Relaxed structures: AlN

Biaxial strain was applied to a sheet of AlN in its plane. Positive strain is tensile. Only the atoms relaxed in the strained cells.

A sheet of AlN, relaxed in PBE (GPAW):
2
Lattice="3.1354 -0.0022 0 -1.5657 2.7164 0 0 0 13" pbc="T T F"
Al 0 0 6.5
N 1.568 0.904 6.5

A sheet of AlN, -1.6% biaxial strain in its plane, relaxed in PBE (GPAW):
2
Lattice="3.0852 -0.0022 0 -1.5407 2.673 0 0 0 13" pbc="T T F"
Al 0 0 6.5
N 1.543 0.889 6.5

A sheet of AlN, -0.8% biaxial strain in its plane, relaxed in PBE (GPAW):
2
Lattice="3.1103 -0.0022 0 -1.5532 2.6947 0 0 0 13" pbc="T T F"
Al 0 0 6.5
N 1.556 0.897 6.5

A sheet of AlN, +0.8% biaxial strain in its plane, relaxed in PBE (GPAW):
2
Lattice="3.1605 -0.0023 0 -1.5783 2.7382 0 0 0 13" pbc="T T F"
Al 0 0 6.5
N 1.581 0.911 6.5

A sheet of AlN, +1.6% biaxial strain in its plane, relaxed in PBE (GPAW):
2
Lattice="3.1856 -0.0023 0 -1.5908 2.7599 0 0 0 13" pbc="T T F"
Al 0 0 6.5
N 1.594 0.918 6.5
